Relaxed structures from a DFT study of P on O's site in HfO2 (P42/nmc)

They can include metastable forms and reference structures, such as a clean host or a free molecule. Learned potentials proposed many of the starting structures, and made any amorphous part.

A periodic cell (Hf20O39P, charge -1), relaxed in r2SCAN:
60
Lattice="3.5764 7.1528 -5.2019 3.5764 7.1528 5.2019 7.1528 -3.5764 -5.2019" pbc="T T T"
O 9.856 2.531 -8.075
O 8.248 4.518 -7.614
Hf 6.458 4.481 -6.633
Hf 9.935 4.351 -6.43
O 9.688 6.208 -5.662
O 9.81 2.544 -5.507
O 6.183 2.775 -5.485
O 6.29 6.118 -5.375
O 7.95 0.861 -4.967
O 8.097 4.385 -5.009
O 7.999 7.962 -4.959
O 11.39 7.984 -4.868
O 4.185 4.425 -4.77
Hf 8.041 6.177 -3.982
Hf 8.156 9.741 -4.003
Hf 11.678 9.815 -3.984
Hf 8.041 2.679 -3.904
Hf 11.646 6.211 -3.931
Hf 4.46 2.634 -3.78
Hf 8.283 -0.678 -3.683
Hf 4.598 6.023 -3.703
O 6.317 -0.552 -3.066
O 9.807 6.024 -3.064
O 9.843 2.777 -2.975
O 6.271 2.496 -2.942
O 9.875 9.966 -2.877
O 2.638 2.76 -2.829
O 6.506 9.986 -2.751
O 6.337 6.292 -2.733
O 7.883 4.359 -2.412
O 8.124 8.092 -2.426
O 8.157 0.928 -2.278
O 4.415 1.004 -2.306
O 11.51 7.983 -2.319
O 4.519 4.404 -2.18
O 4.554 8.239 -2.17
O 8.125 11.95 -2.1
Hf 9.78 4.453 -1.572
Hf 6.275 0.865 -1.378
Hf 2.577 4.401 -1.353
Hf 6.383 8.085 -1.303
Hf 2.663 0.815 -1.221
Hf 9.789 8.122 -1.249
Hf 6.356 11.628 -1.207
Hf 6.272 4.536 -1.115
O 9.304 6.288 -0.602
O 9.355 2.659 -0.46
O 6.161 2.637 -0.323
O 2.811 2.733 -0.19
O 6.193 6.382 -0.198
O 6.082 9.807 -0.239
P 0.575 0.907 0.313
O 7.782 4.475 0.339
O 4.275 8.003 0.33
O 7.979 8.147 0.255
O 4.649 4.484 0.459
Hf 8.149 6.274 1.225
Hf 4.58 6.269 1.398
O 6.404 6.27 2.394
O 4.562 8.016 2.788

A periodic cell (Hf20O39P, charge +1), relaxed in r2SCAN:
60
Lattice="3.5764 7.1528 -5.2019 3.5764 7.1528 5.2019 7.1528 -3.5764 -5.2019" pbc="T T T"
O 9.601 2.497 -8.005
O 8.089 4.539 -7.664
Hf 6.339 4.452 -6.58
Hf 9.827 4.415 -6.473
O 6.68 6.186 -5.679
O 6.04 2.726 -5.552
O 13.086 9.832 -5.553
O 10.027 2.596 -5.497
O 9.822 6.223 -5.534
O 8.025 1.074 -4.996
O 8.143 4.332 -5.034
O 8.135 8.072 -5.006
O 4.373 4.532 -4.929
O 11.506 8.03 -4.908
Hf 11.552 9.928 -4.076
Hf 8.011 6.189 -4.001
Hf 8.152 -0.561 -3.867
Hf 4.462 2.654 -3.931
Hf 11.583 6.313 -3.924
Hf 8.037 9.795 -3.925
Hf 8.148 2.771 -3.781
Hf 4.33 5.966 -3.545
O 6.266 2.715 -2.972
O 9.816 5.937 -2.968
O 6.239 5.962 -2.99
O 6.396 -0.823 -2.886
O 2.619 2.464 -2.88
O 9.984 2.882 -2.885
O 9.839 9.793 -2.9
O 6.299 9.888 -2.804
O 4.662 0.922 -2.445
O 7.961 4.388 -2.404
O 7.974 7.927 -2.427
O 8.166 1.025 -2.343
O 4.336 4.283 -2.256
O 4.454 7.818 -2.284
O 11.465 7.762 -2.293
O 8.12 11.732 -2.343
Hf 2.986 0.902 -1.334
Hf 6.381 0.873 -1.306
Hf 2.472 4.443 -1.324
Hf 6.197 4.456 -1.334
Hf 9.607 4.543 -1.301
Hf 6.221 8.108 -1.252
Hf 9.699 8.12 -1.337
Hf 6.387 11.687 -1.271
O 6.121 6.28 -0.42
O 6.364 2.666 -0.348
O 9.696 6.379 -0.309
O 6.21 9.907 -0.266
O 2.774 2.786 -0.225
O 7.954 4.594 0.18
O 7.917 8.069 0.205
P 0.961 0.807 0.31
O 4.713 4.386 0.325
O 4.487 8.074 0.361
Hf 4.561 6.182 1.183
Hf 8.166 6.333 1.304
O 6.287 6.516 2.221
O 4.509 8.011 3.792

A periodic cell (Hf20O39P, charge +3), relaxed in r2SCAN:
60
Lattice="3.5764 7.1528 -5.2019 3.5764 7.1528 5.2019 7.1528 -3.5764 -5.2019" pbc="T T T"
O 9.61 2.528 -7.927
O 8.025 4.527 -7.719
Hf 6.337 4.315 -6.471
Hf 9.786 4.538 -6.52
O 6.754 6.157 -5.807
O 10.009 2.756 -5.482
O 9.874 6.278 -5.459
O 6.221 2.543 -5.448
O 13.434 9.957 -5.319
O 8.129 4.346 -5.059
O 8.135 8.11 -5.1
O 4.575 4.513 -5.034
O 8.299 0.955 -4.814
O 11.472 8.172 -4.805
Hf 7.998 6.226 -4.053
Hf 11.549 10.031 -4.005
Hf 4.47 2.652 -3.941
Hf 11.638 6.405 -3.857
Hf 8.116 2.739 -3.838
Hf 8.047 9.73 -3.847
Hf 4.285 6.037 -3.664
Hf 8.138 -0.596 -3.6
O 6.209 5.955 -3.149
O 6.281 2.767 -2.899
O 9.803 6.105 -2.889
O 6.33 -0.92 -2.789
O 2.693 2.489 -2.772
O 9.939 2.811 -2.81
O 9.83 9.754 -2.83
O 6.348 9.959 -2.622
O 4.757 0.922 -2.548
O 7.997 4.458 -2.494
O 7.899 7.924 -2.484
O 4.329 4.371 -2.375
O 8.219 11.762 -2.426
O 4.479 7.934 -2.325
O 8.138 1.019 -2.209
O 11.536 7.753 -2.165
Hf 3.041 0.746 -1.581
Hf 6.227 4.47 -1.505
Hf 9.586 4.605 -1.35
Hf 9.663 8.001 -1.421
Hf 6.498 11.776 -1.306
Hf 6.357 0.987 -1.172
Hf 2.56 4.554 -1.243
Hf 6.142 8.181 -1.108
O 5.879 6.185 -0.513
O 6.245 2.819 -0.235
O 9.722 6.379 -0.241
O 6.217 10.044 -0.132
P 1.129 0.934 0.116
O 2.312 2.138 0.101
O 7.977 4.609 0.082
O 7.843 8.047 0.147
O 4.064 4.223 0.262
O 4.572 8.131 0.442
Hf 4.479 6.126 1.109
Hf 8.195 6.319 1.282
O 6.288 6.596 2.056
O 4.486 8.035 3.681

A periodic cell (Hf20O39P, atomic moments summing to 0.7 μB), relaxed in r2SCAN:
60
Lattice="3.5764 7.1528 -5.2019 3.5764 7.1528 5.2019 7.1528 -3.5764 -5.2019" pbc="T T T"
O 9.534 2.525 -7.941
O 7.973 4.453 -7.649
Hf 6.295 4.358 -6.472
Hf 9.725 4.426 -6.491
Hf 9.874 7.937 -6.292
O 6.765 6.192 -5.833
O 6.167 2.553 -5.55
O 10.031 2.721 -5.428
O 9.822 6.121 -5.35
O 13.289 9.775 -5.376
O 8.059 4.323 -4.982
O 4.54 4.51 -5.042
O 8.195 8.04 -4.984
O 8.285 1.037 -4.799
P 4.867 8.022 -4.798
O 11.437 7.985 -4.734
Hf 4.482 2.621 -4.019
Hf 7.904 6.228 -4.024
Hf 7.963 9.828 -4.01
Hf 11.492 9.918 -4.028
Hf 7.906 -0.568 -3.754
Hf 8.102 2.765 -3.726
Hf 4.158 5.978 -3.706
Hf 11.5 6.23 -3.707
O 2.705 2.501 -3.05
O 6.156 5.902 -3.116
O 6.233 2.93 -3.027
O 9.781 9.67 -2.917
O 6.222 10.046 -2.947
O 9.947 2.731 -2.795
O 9.639 6.205 -2.782
O 6.251 -0.941 -2.675
O 4.724 0.985 -2.471
O 7.8 7.985 -2.478
O 8.188 11.705 -2.411
O 4.297 4.411 -2.338
O 8.056 4.374 -2.295
O 8.023 1.014 -2.198
O 4.388 7.796 -2.223
O 11.523 7.697 -2.088
Hf 2.876 0.932 -1.521
Hf 6.154 4.458 -1.44
Hf 9.591 7.99 -1.449
Hf 6.423 11.68 -1.388
Hf 2.558 4.509 -1.208
Hf 9.758 4.51 -1.234
Hf 6.143 8.1 -1.23
O 3.071 2.734 -0.481
O 6.175 6.25 -0.466
O 6.361 2.706 -0.356
O 6.384 9.936 -0.402
O 9.886 6.38 -0.12
O 7.954 7.991 0.139
O 8.098 4.572 0.235
O 4.629 4.472 0.264
O 4.615 8.123 0.369
Hf 4.535 6.251 1.199
Hf 8.122 6.302 1.312
O 6.31 6.566 2.115
O 4.44 8.207 3.081

A periodic cell (Hf20O39P, charge +2, atomic moments summing to 0.7 μB), relaxed in r2SCAN:
60
Lattice="3.5764 7.1528 -5.2019 3.5764 7.1528 5.2019 7.1528 -3.5764 -5.2019" pbc="T T T"
O 9.527 2.543 -7.879
O 7.975 4.496 -7.683
Hf 6.253 4.429 -6.522
Hf 9.737 4.422 -6.498
O 6.755 6.217 -5.754
O 5.947 2.617 -5.688
O 10.006 2.679 -5.365
O 9.864 6.188 -5.399
O 13.368 9.911 -5.298
O 8.068 4.323 -5.054
O 4.5 4.569 -5.05
O 8.191 8.126 -5.065
O 8.078 1.155 -4.94
O 11.619 8.057 -4.88
Hf 4.483 2.634 -4.051
Hf 7.95 6.202 -4
Hf 11.511 9.979 -4.042
Hf 11.614 6.323 -3.863
Hf 7.879 9.786 -3.871
Hf 7.953 -0.48 -3.84
Hf 8.219 2.82 -3.743
Hf 4.185 5.99 -3.614
O 6.277 2.932 -3.136
O 6.158 5.899 -3.116
O 2.669 2.347 -2.952
O 9.784 9.662 -3.01
O 9.812 6.081 -2.837
O 6.135 9.813 -2.814
O 6.338 -0.951 -2.731
O 10.03 2.901 -2.725
O 4.806 0.97 -2.518
O 7.874 7.887 -2.477
O 8.079 11.629 -2.453
O 4.24 4.303 -2.384
O 8.015 4.489 -2.4
O 8.122 1.069 -2.312
O 4.39 7.688 -2.218
O 11.557 7.715 -2.216
Hf 3.079 0.898 -1.475
Hf 6.129 4.427 -1.502
Hf 9.676 8.016 -1.456
Hf 9.635 4.579 -1.263
Hf 6.39 11.756 -1.25
Hf 6.389 0.827 -1.164
Hf 2.528 4.495 -1.197
Hf 6.145 8.1 -1.21
O 6.53 2.717 -0.469
O 6.044 6.19 -0.463
O 6.302 9.949 -0.293
O 2.663 2.671 -0.234
O 9.883 6.394 -0.15
O 7.88 7.963 0.147
O 4.521 4.308 0.189
O 8.076 4.627 0.177
P 1.229 0.898 0.356
O 4.596 8.081 0.43
Hf 4.575 6.142 1.119
Hf 8.15 6.314 1.333
O 6.285 6.529 2.193
O 4.558 8.053 3.901

A periodic cell (Hf20O39P, charge +5), relaxed in r2SCAN:
60
Lattice="3.5764 7.1528 -5.2019 3.5764 7.1528 5.2019 7.1528 -3.5764 -5.2019" pbc="T T T"
O 9.803 3.028 -8.279
O 7.875 4.467 -7.505
Hf 9.855 4.479 -6.542
Hf 6.215 4.625 -6.356
O 10.195 6.346 -5.66
O 9.55 2.64 -5.639
O 6.245 2.744 -5.396
O 6.097 6.477 -5.262
O 8.041 4.644 -4.967
O 8.169 8.124 -4.985
O 11.933 8.213 -4.964
O 7.876 0.839 -4.946
O 4.37 4.477 -4.918
P 6.525 -2.635 -4.642
Hf 11.711 6.242 -4.055
Hf 4.479 2.607 -3.974
Hf 7.96 2.731 -4.04
Hf 7.915 6.396 -3.888
Hf 4.522 6.189 -3.75
Hf 8.049 9.811 -3.787
Hf 8.156 -0.795 -3.702
Hf 11.471 9.766 -3.692
O 6.231 -1.182 -3.07
O 9.817 6.258 -3.099
O 9.823 2.677 -3.045
O 6.125 2.705 -2.754
O 2.831 2.689 -2.745
O 6.264 6.195 -2.688
O 9.735 9.665 -2.688
O 6.339 9.981 -2.705
O 8.029 0.89 -2.368
O 7.909 4.386 -2.435
O 11.633 8.031 -2.381
O 4.575 0.726 -2.343
O 4.319 4.708 -2.286
O 7.989 7.957 -2.323
O 4.616 8.076 -2.346
O 8.1 11.681 -2.328
Hf 9.84 4.489 -2.053
Hf 2.773 0.936 -1.431
Hf 6.12 4.434 -1.397
Hf 9.825 8.083 -1.275
Hf 6.301 11.536 -1.288
Hf 6.327 1.055 -1.205
Hf 2.566 4.309 -1.164
Hf 6.25 7.873 -1.195
O 10.356 3.207 -0.458
O 10.165 5.832 -0.484
O 6.283 9.715 -0.19
O 2.399 2.471 -0.093
O 6.424 2.828 -0.08
O 6.345 6.055 -0.057
O 4.288 4.353 0.245
O 4.436 7.879 0.178
O 8.205 7.911 0.252
O 8.507 4.442 0.448
Hf 4.527 6.133 1.285
Hf 7.901 6.256 1.488
O 6.186 6.311 2.53
O 4.61 8.167 2.634

A periodic cell (Hf20O39P, charge +4, atomic moments summing to 0.7 μB), relaxed in r2SCAN:
60
Lattice="3.5764 7.1528 -5.2019 3.5764 7.1528 5.2019 7.1528 -3.5764 -5.2019" pbc="T T T"
O 9.609 2.569 -7.899
O 8.017 4.564 -7.715
Hf 6.339 4.345 -6.46
Hf 9.797 4.561 -6.497
O 6.605 6.232 -5.731
O 6.247 2.547 -5.439
O 9.955 2.775 -5.437
O 9.857 6.304 -5.433
O 13.428 9.951 -5.31
O 8.084 4.4 -5.08
O 8.123 8.15 -5.131
O 4.564 4.503 -5.025
O 8.302 0.923 -4.805
O 11.493 8.181 -4.81
Hf 4.494 2.635 -3.971
Hf 7.98 6.267 -4.039
Hf 11.556 10.043 -4
Hf 8.097 2.751 -3.883
Hf 11.637 6.403 -3.871
Hf 8.097 9.747 -3.826
Hf 4.261 6.035 -3.657
Hf 8.139 -0.592 -3.529
O 6.178 6.033 -3.113
O 6.279 2.777 -2.889
O 9.811 6.089 -2.867
O 6.34 -0.94 -2.768
O 2.703 2.457 -2.79
O 9.906 2.829 -2.799
O 9.86 9.753 -2.804
O 4.81 0.903 -2.594
O 6.378 9.958 -2.631
O 7.954 4.488 -2.539
O 7.94 7.924 -2.498
O 4.311 4.385 -2.391
O 8.222 11.776 -2.429
O 4.475 7.979 -2.339
O 8.14 1.001 -2.211
O 11.56 7.733 -2.17
Hf 3.107 0.762 -1.655
Hf 6.202 4.473 -1.506
Hf 9.542 4.551 -1.403
Hf 9.699 7.968 -1.4
Hf 6.502 11.755 -1.298
Hf 2.557 4.591 -1.229
Hf 6.362 1.003 -1.15
Hf 6.149 8.15 -1.132
O 5.847 6.179 -0.498
O 6.253 2.834 -0.213
O 9.831 6.304 -0.208
O 6.229 10.01 -0.142
O 7.978 4.611 0.045
P 1.126 0.9 0.057
O 2.241 2.038 0.108
O 7.892 8.007 0.105
O 4.048 4.215 0.255
O 4.548 8.125 0.429
Hf 4.469 6.125 1.117
Hf 8.231 6.29 1.271
O 6.311 6.593 2.049
O 4.495 7.959 3.692

A periodic cell (Hf20O39P, charge +7), relaxed in r2SCAN:
60
Lattice="3.5764 7.1528 -5.2019 3.5764 7.1528 5.2019 7.1528 -3.5764 -5.2019" pbc="T T T"
O 9.852 3.243 -8.301
O 9.859 5.668 -8.278
O 7.832 4.474 -7.461
Hf 6.104 4.566 -6.453
Hf 9.581 4.497 -6.285
O 9.695 2.633 -5.492
O 9.928 6.401 -5.42
O 6.916 -1.546 -5.293
O 6.261 2.806 -5.333
O 6.194 6.359 -5.334
O 14.107 10.469 -5.317
O 7.887 0.915 -5.054
O 8.082 8.199 -5.063
O 11.881 8.209 -5.044
O 8.164 4.587 -4.79
P 6.394 -2.698 -4.221
Hf 4.478 2.544 -4.064
Hf 11.752 6.213 -4.051
Hf 8.08 6.49 -3.931
Hf 8.179 -0.653 -3.82
Hf 7.896 2.729 -3.848
Hf 4.681 6.037 -3.835
Hf 8.011 9.883 -3.813
Hf 11.43 9.746 -3.722
O 4.831 8.025 -3.21
O 2.83 2.612 -2.762
O 9.836 2.614 -2.818
O 6.032 2.706 -2.703
O 6.405 6.082 -2.729
O 9.79 6.34 -2.723
O 9.732 9.708 -2.669
O 6.277 9.989 -2.663
O 4.606 0.594 -2.361
O 7.914 0.874 -2.425
O 7.942 8.072 -2.421
O 11.719 8.122 -2.449
O 8.067 11.639 -2.44
O 4.302 4.73 -2.342
O 7.956 4.164 -2.209
Hf 9.86 4.471 -1.785
Hf 6.139 7.948 -1.491
Hf 2.814 0.899 -1.44
Hf 6.103 4.475 -1.352
Hf 9.845 8.147 -1.322
Hf 6.281 11.54 -1.337
Hf 6.294 1.11 -1.156
Hf 2.613 4.322 -1.183
O 6.267 9.639 -0.187
O 2.488 2.556 -0.112
O 6.309 6.199 -0.135
O 4.374 7.98 -0.121
O 6.384 2.832 -0.016
O 4.353 4.405 0.176
O 8.379 7.857 0.213
O 7.883 11.563 0.153
O 8.455 4.454 0.453
Hf 4.402 6.242 1.167
Hf 7.804 6.279 1.422
O 6.104 6.345 2.445
O 4.498 8.138 2.488

A periodic cell (Hf20O39P, charge +6, atomic moments summing to 0.7 μB), relaxed in r2SCAN:
60
Lattice="3.5764 7.1528 -5.2019 3.5764 7.1528 5.2019 7.1528 -3.5764 -5.2019" pbc="T T T"
O 9.8 3.248 -8.433
O 7.84 4.457 -7.53
Hf 9.832 4.484 -6.469
Hf 6.178 4.589 -6.398
O 9.658 2.636 -5.597
O 10.115 6.352 -5.625
O 6.259 2.747 -5.377
O 6.136 6.421 -5.291
O 7.928 0.87 -4.985
O 8.118 4.613 -4.973
O 8.157 8.12 -5.009
O 11.881 8.229 -5.014
O 4.352 4.456 -4.944
P 6.383 -2.65 -4.417
Hf 4.49 2.582 -4.017
Hf 7.964 2.759 -4.009
Hf 11.715 6.227 -4.03
Hf 7.985 6.38 -3.901
Hf 8.16 -0.764 -3.768
Hf 4.583 6.157 -3.796
Hf 8.02 9.803 -3.798
Hf 11.408 9.774 -3.726
O 6.207 -1.429 -3.203
O 9.841 6.324 -2.962
O 9.8 2.651 -2.918
O 2.874 2.667 -2.724
O 6.098 2.726 -2.732
O 6.309 6.184 -2.733
O 9.715 9.667 -2.68
O 6.311 9.956 -2.701
O 4.612 0.624 -2.366
O 7.959 0.822 -2.405
O 7.94 4.39 -2.434
O 7.98 7.983 -2.351
O 4.604 8.053 -2.389
O 11.695 8.117 -2.406
O 8.075 11.651 -2.354
O 4.293 4.793 -2.294
Hf 9.861 4.506 -1.902
Hf 2.798 0.9 -1.442
Hf 6.119 4.463 -1.418
Hf 6.24 7.906 -1.254
Hf 9.837 8.082 -1.309
Hf 6.275 11.515 -1.319
Hf 6.32 1.085 -1.174
Hf 2.588 4.277 -1.153
O 10.454 3.291 -0.31
O 10.29 5.787 -0.316
O 6.268 9.708 -0.176
O 2.43 2.447 -0.081
O 6.377 2.849 -0.061
O 6.289 6.1 -0.094
O 4.275 4.345 0.233
O 4.396 7.93 0.181
O 8.232 7.89 0.219
O 8.41 4.452 0.352
Hf 4.428 6.143 1.242
Hf 7.802 6.254 1.436
O 6.117 6.321 2.485
O 4.585 8.198 2.652

A periodic cell (Hf20O39P, charge +7), relaxed in r2SCAN:
60
Lattice="3.5764 7.1528 -5.2019 3.5764 7.1528 5.2019 7.1528 -3.5764 -5.2019" pbc="T T T"
O 9.862 3.245 -8.31
O 7.832 4.494 -7.446
Hf 6.045 4.531 -6.492
Hf 9.619 4.496 -6.327
O 9.784 2.634 -5.533
O 10.06 6.361 -5.538
O 6.769 -1.386 -5.415
O 6.22 2.78 -5.335
O 6.198 6.276 -5.266
O 7.917 0.976 -5.045
O 8.07 8.117 -4.989
O 11.838 8.222 -5.014
O 8.213 4.587 -4.834
P 6.494 -2.66 -4.277
Hf 11.658 6.19 -4.058
Hf 4.43 2.646 -3.934
Hf 7.876 2.761 -3.893
Hf 4.598 6.031 -3.89
O 4.538 8.072 -3.88
Hf 8.158 -0.608 -3.842
Hf 7.926 6.398 -3.789
Hf 7.939 9.84 -3.811
Hf 11.433 9.801 -3.738
O 6.285 -1.434 -3.086
O 9.724 2.684 -2.863
O 9.833 6.369 -2.87
O 2.764 2.581 -2.698
O 6.115 2.727 -2.697
O 9.706 9.769 -2.684
O 6.154 6.363 -2.595
O 6.204 9.843 -2.623
O 7.958 11.642 -2.466
O 7.92 0.885 -2.411
O 4.313 4.58 -2.445
O 11.702 8.198 -2.409
O 4.588 0.646 -2.324
O 7.876 4.542 -2.343
O 8.023 8.032 -2.346
Hf 9.817 4.526 -1.815
Hf 2.798 0.878 -1.371
Hf 6.061 4.485 -1.336
Hf 9.88 8.162 -1.341
Hf 6.209 11.506 -1.319
Hf 2.622 4.323 -1.2
Hf 6.299 1.084 -1.126
Hf 6.437 7.908 -1.079
O 10.399 3.267 -0.24
O 2.525 2.593 -0.087
O 6.378 2.844 -0.05
O 4.467 7.946 -0.107
O 6.262 9.738 -0.108
O 6.338 6.089 -0.003
O 7.883 11.565 0.122
O 4.352 4.386 0.158
O 8.137 7.917 0.235
O 8.474 4.472 0.477
Hf 4.344 6.224 1.204
Hf 7.812 6.232 1.523
O 6.087 6.32 2.535
O 4.463 8.103 2.493

A periodic cell (Hf20O39P, charge +5), relaxed in r2SCAN:
60
Lattice="3.5764 7.1528 -5.2019 3.5764 7.1528 5.2019 7.1528 -3.5764 -5.2019" pbc="T T T"
O 9.796 3.146 -8.276
O 7.886 4.572 -7.538
Hf 9.847 4.473 -6.501
Hf 6.196 4.593 -6.417
O 10.124 6.332 -5.666
O 9.821 2.651 -5.627
O 6.269 2.72 -5.389
O 6.113 6.458 -5.32
O 8.058 4.6 -4.985
O 8.216 8.124 -4.957
O 8.016 0.92 -4.919
O 4.469 4.438 -4.936
O 11.813 8.173 -4.927
P 6.483 -2.341 -4.422
Hf 4.468 2.616 -3.969
Hf 7.895 2.786 -3.972
Hf 11.684 6.212 -3.979
Hf 4.457 6.225 -3.887
Hf 7.947 6.361 -3.86
Hf 8.113 9.822 -3.791
Hf 8.319 -0.688 -3.66
Hf 11.499 9.796 -3.734
O 6.251 -1.255 -3.226
O 9.768 2.742 -3.075
O 9.82 6.205 -3.035
O 6.21 6.272 -2.761
O 2.83 2.663 -2.717
O 6.135 2.708 -2.735
O 9.785 9.742 -2.672
O 6.435 9.923 -2.652
O 7.893 4.461 -2.423
O 4.288 4.726 -2.377
O 11.663 8.089 -2.353
O 8.083 11.708 -2.386
O 4.605 0.665 -2.334
O 8.052 0.873 -2.328
O 8.052 7.946 -2.311
O 4.586 8.203 -2.336
Hf 9.811 4.393 -1.843
Hf 2.777 0.919 -1.425
Hf 6.069 4.508 -1.436
Hf 9.854 8.064 -1.262
Hf 2.601 4.309 -1.17
Hf 6.258 7.984 -1.244
Hf 6.339 11.625 -1.201
Hf 6.346 1.076 -1.133
O 10.285 2.827 -0.537
O 10.2 5.973 -0.418
O 2.461 2.484 -0.057
O 6.449 2.891 -0.083
O 6.327 6.105 -0.122
O 6.299 9.775 -0.14
O 4.339 4.33 0.187
O 4.507 7.957 0.226
O 8.186 7.945 0.255
O 8.545 4.491 0.364
Hf 4.412 6.142 1.197
Hf 7.784 6.306 1.443
O 6.106 6.371 2.457
O 4.549 8.208 2.782

A periodic cell (Hf20O39P, charge +1), relaxed in r2SCAN:
60
Lattice="3.5764 7.1528 -5.2019 3.5764 7.1528 5.2019 7.1528 -3.5764 -5.2019" pbc="T T T"
O 9.55 2.552 -7.916
O 7.993 4.492 -7.651
Hf 6.306 4.356 -6.472
Hf 9.765 4.439 -6.487
Hf 9.945 7.966 -6.29
O 6.78 6.174 -5.775
O 6.112 2.556 -5.56
O 10.059 2.718 -5.42
O 9.854 6.149 -5.358
O 13.269 9.784 -5.356
O 4.53 4.515 -5.069
O 8.093 4.305 -4.999
O 8.211 8.043 -4.989
O 8.285 1.06 -4.786
O 11.43 8.051 -4.73
Hf 4.475 2.633 -3.986
Hf 7.932 6.186 -3.98
Hf 7.984 9.828 -3.988
Hf 11.504 9.977 -4.008
Hf 11.575 6.324 -3.791
Hf 7.96 -0.566 -3.741
Hf 8.169 2.786 -3.703
Hf 4.159 5.977 -3.71
O 6.134 5.877 -3.136
O 2.669 2.356 -2.98
O 6.267 2.926 -3.049
O 9.798 9.683 -2.909
O 6.264 9.98 -2.864
O 10.025 2.878 -2.757
O 9.778 6.086 -2.778
O 6.301 -0.908 -2.667
O 4.793 0.999 -2.474
O 7.851 7.888 -2.453
O 4.257 4.326 -2.388
O 8.197 11.705 -2.448
O 8.018 4.455 -2.327
O 4.425 7.843 -2.286
O 8.099 1.054 -2.194
O 11.554 7.702 -2.101
Hf 6.117 4.46 -1.475
Hf 3.05 0.911 -1.411
Hf 9.636 7.992 -1.432
Hf 6.465 11.71 -1.367
Hf 2.565 4.511 -1.184
Hf 9.661 4.54 -1.187
Hf 6.156 8.14 -1.212
O 6.088 6.257 -0.492
O 3.009 2.727 -0.397
O 6.383 2.733 -0.36
O 6.27 9.988 -0.306
O 9.877 6.427 -0.09
O 4.611 4.433 0.219
O 8.081 4.625 0.229
O 7.896 8.009 0.157
P 1.204 0.872 0.341
O 4.594 8.12 0.417
Hf 4.591 6.212 1.148
Hf 8.15 6.347 1.357
O 6.31 6.613 2.156
O 4.551 8.115 3.821

A periodic cell (Hf20O39P, charge -1), relaxed in r2SCAN:
60
Lattice="3.5764 7.1528 -5.2019 3.5764 7.1528 5.2019 7.1528 -3.5764 -5.2019" pbc="T T T"
O 9.675 2.604 -7.974
O 8.011 4.472 -7.645
Hf 6.348 4.35 -6.469
Hf 9.757 4.424 -6.508
O 6.695 6.212 -5.797
O 6.431 2.541 -5.498
O 9.873 6.147 -5.475
O 9.929 2.691 -5.446
O 13.273 9.726 -5.394
O 4.558 4.393 -5.016
O 8.094 4.373 -4.972
O 8.278 7.996 -4.898
O 8.326 0.832 -4.748
O 11.304 8.06 -4.721
Hf 8.043 9.814 -4.076
Hf 7.923 6.213 -3.986
Hf 11.529 9.897 -3.958
Hf 8.029 2.68 -3.861
Hf 11.519 6.241 -3.886
Hf 4.436 2.648 -3.816
Hf 4.235 5.978 -3.817
Hf 8.021 -0.716 -3.535
O 6.133 5.978 -3.087
O 2.613 2.611 -2.945
O 6.253 2.802 -2.936
O 9.709 6.232 -2.893
O 9.764 9.806 -2.858
O 6.151 -0.792 -2.82
O 9.826 2.64 -2.837
O 6.373 10.028 -2.829
O 4.563 1.068 -2.372
O 8.033 4.413 -2.377
O 7.858 7.981 -2.436
O 4.349 4.407 -2.32
O 8.209 11.88 -2.307
O 4.427 8.191 -2.188
O 8.035 0.958 -2.138
O 11.543 7.839 -2.148
Hf 2.684 0.876 -1.559
Hf 9.642 8.014 -1.454
Hf 6.221 4.497 -1.396
Hf 6.416 11.69 -1.379
Hf 9.799 4.52 -1.331
Hf 6.222 0.85 -1.167
Hf 2.583 4.432 -1.206
Hf 6.199 8.194 -1.209
O 3.133 2.669 -0.463
O 6.387 6.305 -0.496
O 6.244 2.739 -0.311
O 9.605 6.35 -0.338
O 6.131 10.001 -0.266
O 8.02 4.482 0.206
O 7.959 8.177 0.187
P 1.062 0.915 0.269
O 4.608 4.545 0.297
O 4.582 8.049 0.275
Hf 8.051 6.299 1.147
Hf 4.429 6.296 1.289
O 6.299 6.562 2.069
O 4.361 8.059 2.742

A periodic cell (Hf20O39P, charge -1), relaxed in r2SCAN:
60
Lattice="3.5764 7.1528 -5.2019 3.5764 7.1528 5.2019 7.1528 -3.5764 -5.2019" pbc="T T T"
O 9.833 2.642 -8.019
O 8.156 4.51 -7.588
Hf 6.411 4.429 -6.541
Hf 9.883 4.35 -6.448
O 6.515 6.192 -5.564
O 9.945 6.163 -5.571
O 9.935 2.587 -5.452
O 6.383 2.659 -5.492
O 13.24 9.786 -5.474
O 8.172 4.393 -4.958
O 8.157 0.813 -4.864
O 4.469 4.402 -4.917
O 8.281 7.935 -4.909
O 11.436 8.04 -4.809
Hf 11.581 6.208 -3.977
Hf 8.12 9.746 -4.041
Hf 8.04 2.655 -3.888
Hf 7.978 6.189 -3.925
Hf 11.637 9.835 -3.934
Hf 4.453 2.648 -3.779
Hf 4.427 6.055 -3.811
Hf 8.129 -0.675 -3.494
O 9.803 6.18 -2.974
O 6.212 -0.607 -2.934
O 2.614 2.71 -2.893
O 6.281 2.712 -2.907
O 9.836 2.721 -2.888
O 6.204 6.252 -2.883
O 9.839 9.907 -2.87
O 6.462 10.072 -2.828
O 7.973 4.469 -2.393
O 8.007 8.072 -2.398
O 4.501 1.097 -2.295
O 4.455 4.433 -2.266
O 11.574 8.02 -2.251
O 8.102 1.011 -2.184
O 4.499 8.286 -2.19
O 8.183 11.944 -2.196
Hf 9.815 4.476 -1.452
Hf 2.674 0.847 -1.442
Hf 9.759 8.07 -1.36
Hf 2.621 4.381 -1.27
Hf 6.262 4.466 -1.252
Hf 6.407 11.668 -1.281
Hf 6.243 0.854 -1.245
Hf 6.288 8.092 -1.245
O 9.429 6.313 -0.502
O 3.114 2.667 -0.394
O 6.25 2.675 -0.296
O 6.341 6.297 -0.33
O 6.143 9.899 -0.28
P 0.874 1.017 0.244
O 4.522 7.983 0.249
O 7.938 4.44 0.259
O 7.973 8.162 0.259
O 4.682 4.491 0.382
Hf 8.101 6.256 1.16
Hf 4.513 6.247 1.336
O 6.373 6.408 2.243
O 4.466 8.027 2.718
